Relaxed structures: Zr3N2

One point defect at a time was put into Zr3N2: N vacancy; Zr vacancy (site 1 of 2). The perfect cell has 35 atoms. Its lattice was held, and the atoms relaxed.

Zr3N2 (Immm), relaxed in r2SCAN+SOC:
{"group": "Immm", "cell": {"a": 3.281, "b": 4.511, "c": 9.903}, "sites": [["N", "4j", 0, 0.5, 0.337], ["Zr", "2a", 0, 0, 0], ["Zr", "4i", 0, 0, 0.3196]]}

A neutral N vacancy in Zr3N2 (Immm), 35-atom cell, relaxed in r2SCAN:
34
Lattice="6.566 4.5109 0 1.6415 -6.7663 -4.95 -1.6415 6.7663 -4.95" pbc="T T T"
N 1.637 0.002 -8.277
N 4.928 4.512 -8.278
Zr 1.64 2.255 -8.115
Zr 4.956 2.25 -8.122
Zr 0.005 0.005 -6.716
Zr 3.284 -0.008 -6.74
Zr 6.51 -0.004 -6.685
Zr -0.005 4.506 -6.716
Zr 3.283 4.511 -6.74
N 3.281 -2.256 -6.568
N 3.297 2.257 -6.578
N 6.565 2.257 -6.559
N 3.269 6.765 -6.578
N 0 2.255 -6.542
Zr 1.646 -2.267 -4.964
Zr 4.924 -2.255 -4.961
Zr 1.69 2.265 -4.986
Zr 4.924 2.255 -4.96
Zr 1.642 6.766 -4.96
Zr 4.876 6.757 -4.986
N 3.28 -2.257 -3.328
N 3.303 2.251 -3.345
N 6.571 2.253 -3.327
N 3.263 6.771 -3.345
Zr 0.005 -0.019 -3.159
Zr 3.252 0.005 -3.172
Zr 6.567 0 -3.165
Zr -0.005 4.53 -3.159
Zr 3.283 4.511 -3.176
Zr 4.923 2.263 -1.79
Zr 1.697 2.259 -1.735
N 1.642 -0.002 -1.609
N 4.927 4.512 -1.618
Zr 6.561 4.523 -0.014

A neutral N vacancy in Zr3N2 (Immm), 35-atom cell, relaxed in PBEsol:
34
Lattice="6.5117 4.4971 0 1.6279 -6.7456 -4.8864 -1.6279 6.7456 -4.8864" pbc="T T T"
N 1.623 -0.001 -8.165
N 4.886 4.497 -8.168
Zr 1.624 2.247 -8.014
Zr 4.911 2.243 -8.017
Zr 3.261 -0.006 -6.653
Zr 3.256 4.497 -6.656
Zr 0.005 0.006 -6.63
Zr 6.461 -0.002 -6.587
Zr -0.005 4.491 -6.63
N 3.255 -2.249 -6.491
N 0 2.249 -6.456
N 3.269 2.25 -6.496
N 6.514 2.252 -6.483
N 3.243 6.744 -6.496
Zr 1.633 -2.258 -4.899
Zr 4.884 -2.249 -4.897
Zr 1.68 2.258 -4.926
Zr 4.884 2.252 -4.896
Zr 1.628 6.742 -4.896
Zr 4.832 6.736 -4.926
N 3.254 -2.248 -3.281
N 3.267 2.246 -3.299
N 6.516 2.249 -3.278
N 3.245 6.748 -3.299
Zr 3.229 0.006 -3.13
Zr 6.515 0.002 -3.127
Zr -0.003 4.521 -3.121
Zr 3.256 4.497 -3.134
Zr 6.515 4.473 -3.121
Zr 4.879 2.255 -1.766
Zr 1.679 2.251 -1.701
N 1.626 -0.003 -1.596
N 4.885 4.498 -1.605
Zr 6.507 4.506 -0.013

A neutral N vacancy in Zr3N2 (Immm), 35-atom cell, relaxed in r2SCAN+SOC:
34
Lattice="6.5622 4.5112 0 1.6405 -6.7668 -4.9515 -1.6405 6.7668 -4.9515" pbc="T T T"
N 1.636 0.002 -8.279
N 4.924 4.512 -8.28
Zr 4.952 2.25 -8.124
Zr 1.639 2.255 -8.117
Zr 0.006 0.005 -6.719
Zr 3.285 -0.007 -6.743
Zr 6.507 -0.004 -6.686
Zr -0.006 4.506 -6.719
Zr 3.281 4.511 -6.742
N 3.279 -2.256 -6.57
N 3.294 2.258 -6.581
N 6.562 2.258 -6.562
N 3.268 6.764 -6.581
N 0 2.256 -6.544
Zr 1.645 -2.267 -4.964
Zr 4.922 -2.256 -4.962
Zr 1.689 2.264 -4.988
Zr 4.922 2.255 -4.961
Zr 1.641 6.767 -4.961
Zr 4.873 6.758 -4.988
N 3.278 -2.257 -3.329
N 3.3 2.252 -3.348
N 6.567 2.253 -3.328
N 3.262 6.771 -3.348
Zr 3.251 0.006 -3.173
Zr 6.564 0.001 -3.165
Zr -0.004 4.532 -3.159
Zr 3.281 4.511 -3.177
Zr 6.566 4.49 -3.159
Zr 4.918 2.263 -1.792
Zr 1.696 2.259 -1.735
N 1.64 -0.002 -1.61
N 4.923 4.511 -1.618
Zr 6.557 4.522 -0.012

A neutral Zr vacancy (site 1 of 2) in Zr3N2 (Immm), 35-atom cell, relaxed in r2SCAN:
{"group": "C2/m", "cell": {"a": 13.925, "b": 9.9, "c": 7.966, "beta": 110.85}, "sites": [["N", "4h", 0, 0.3354, 0.5], ["N", "8j", 0.0733, 0.1693, 0.2196], ["N", "8j", 0.1415, 0.3321, 0.9306], ["N", "8j", 0.2149, 0.1654, 0.6438], ["Zr", "4g", 0, 0.3123, 0], ["Zr", "4i", 0.0708, 0.5, 0.7162], ["Zr", "4i", 0.1405, 0, 0.426], ["Zr", "4i", 0.2141, 0.5, 0.143], ["Zr", "8j", 0.0697, 0.1787, 0.7146], ["Zr", "8j", 0.1443, 0.3224, 0.4338], ["Zr", "8j", 0.2136, 0.1783, 0.1444]]}

A neutral Zr vacancy (site 1 of 2) in Zr3N2 (Immm), 35-atom cell, relaxed in PBEsol:
{"group": "C2/m", "cell": {"a": 13.879, "b": 9.773, "c": 7.914, "beta": 111.06}, "sites": [["N", "4h", 0, 0.3353, 0.5], ["N", "8j", 0.0732, 0.1681, 0.2195], ["N", "8j", 0.1417, 0.3326, 0.9302], ["N", "8j", 0.2148, 0.1654, 0.6439], ["Zr", "4g", 0, 0.312, 0], ["Zr", "4i", 0.0703, 0.5, 0.7164], ["Zr", "4i", 0.1409, 0, 0.4268], ["Zr", "4i", 0.2132, 0.5, 0.1432], ["Zr", "8j", 0.0696, 0.1787, 0.7149], ["Zr", "8j", 0.1441, 0.3222, 0.4337], ["Zr", "8j", 0.2134, 0.1784, 0.1442]]}

A neutral Zr vacancy (site 1 of 2) in Zr3N2 (Immm), 35-atom cell, relaxed in r2SCAN+SOC:
{"group": "C2/m", "cell": {"a": 13.926, "b": 9.903, "c": 7.963, "beta": 110.88}, "sites": [["N", "4h", 0, 0.3354, 0.5], ["N", "8j", 0.0733, 0.1694, 0.2195], ["N", "8j", 0.1416, 0.3321, 0.9307], ["N", "8j", 0.2149, 0.1653, 0.6438], ["Zr", "4g", 0, 0.3125, 0], ["Zr", "4i", 0.0708, 0.5, 0.7161], ["Zr", "4i", 0.1404, 0, 0.426], ["Zr", "4i", 0.2143, 0.5, 0.1431], ["Zr", "8j", 0.0696, 0.1788, 0.7145], ["Zr", "8j", 0.1443, 0.3225, 0.4338], ["Zr", "8j", 0.2136, 0.1784, 0.1445]]}
